Relaxed structures: CdIn2O4

In CdIn2O4, every In atom was replaced by Al, Sc or Ga. Each began in the structure of CdIn2O4, and the atoms and the lattice relaxed within its symmetry.

CdAl2O4 (Fd-3m), relaxed in PBE (VASP):
{"group": "Fd-3m", "origin": 2, "cell": {"a": 8.476}, "sites": [["Al", "16c", 0, 0, 0], ["Cd", "8b", 0.125, 0.125, 0.625], ["O", "32e", 0.0204, 0.0204, 0.2296]]}

CdSc2O4 (Fd-3m), held on the lattice of CdIn2O4, relaxed in PBE (VASP):
{"group": "Fd-3m", "origin": 2, "cell": {"a": 9.332}, "sites": [["Cd", "8b", 0.125, 0.125, 0.625], ["O", "32e", 0.0171, 0.0171, 0.2329], ["Sc", "16c", 0, 0, 0]]}
